Relaxed structures: SrInN

The outermost plane of In on both faces of a (100) film of SrInN was replaced by Li, Ag or Tl. The film has 15 atoms in its cell. They relaxed, at the in-plane lattice that an earlier step gave it.

A (100) film of SrInN, about 10 Å thick (on the ordered crystal's own axes), relaxed in PBEsol:
15
Lattice="3.8444 0 0 0 8.2275 0 0 0 20.6881" pbc="T T F"
In 1.922 4.96 6.384
Sr 1.922 1.077 6.643
N 1.922 6.929 6.808
N 0 1.329 8.307
In 0 3.435 8.345
Sr 0 6.984 8.462
Sr 1.922 1.171 10.344
In 1.922 4.79 10.344
N 1.922 6.866 10.344
Sr 0 6.984 12.226
In 0 3.435 12.343
N 0 1.329 12.381
N 1.922 6.929 13.88
Sr 1.922 1.077 14.045
In 1.922 4.96 14.304

A (100) film of SrInN, about 10 Å thick (on the ordered crystal's own axes), with Li for the outermost In, relaxed in PBEsol:
15
Lattice="3.8444 0 0 0 8.2275 0 0 0 20.9211" pbc="T T F"
Li 1.922 5.248 6.51
Sr 1.922 1.035 6.815
N 1.922 6.997 7.033
In 0 3.391 8.413
N 0 1.306 8.503
Sr 0 6.883 8.554
Sr 1.922 1.082 10.461
In 1.922 4.696 10.461
N 1.922 6.757 10.461
N 0 1.306 12.418
Sr 0 6.883 12.367
In 0 3.391 12.509
N 1.922 6.997 13.888
Sr 1.922 1.035 14.106
Li 1.922 5.248 14.411

A (100) film of SrInN, about 10 Å thick (on the ordered crystal's own axes), with Ag for the outermost In, relaxed in PBEsol:
15
Lattice="3.8444 0 0 0 8.2275 0 0 0 20.9211" pbc="T T F"
Sr 1.922 1.073 6.778
N 1.922 7.014 6.99
Ag 1.922 4.964 7.114
In 0 3.391 8.382
N 0 1.309 8.475
Sr 0 6.984 8.581
Sr 1.922 1.16 10.461
In 1.922 4.775 10.461
N 1.922 6.849 10.461
Sr 0 6.984 12.34
N 0 1.309 12.446
In 0 3.391 12.539
Ag 1.922 4.964 13.807
N 1.922 7.014 13.932
Sr 1.922 1.073 14.143

A (100) film of SrInN, about 10 Å thick (on the ordered crystal's own axes), with Tl for the outermost In, relaxed in PBEsol:
15
Lattice="3.8444 0 0 0 8.2275 0 0 0 20.9211" pbc="T T F"
Tl 1.922 4.938 6.377
Sr 1.922 1.108 6.755
N 1.922 6.97 6.92
N 0 1.329 8.438
In 0 3.425 8.513
Sr 0 6.972 8.552
Sr 1.922 1.133 10.461
In 1.922 4.787 10.461
N 1.922 6.852 10.461
In 0 3.425 12.408
Sr 0 6.972 12.369
N 0 1.329 12.483
N 1.922 6.97 14.002
Sr 1.922 1.108 14.166
Tl 1.922 4.938 14.544
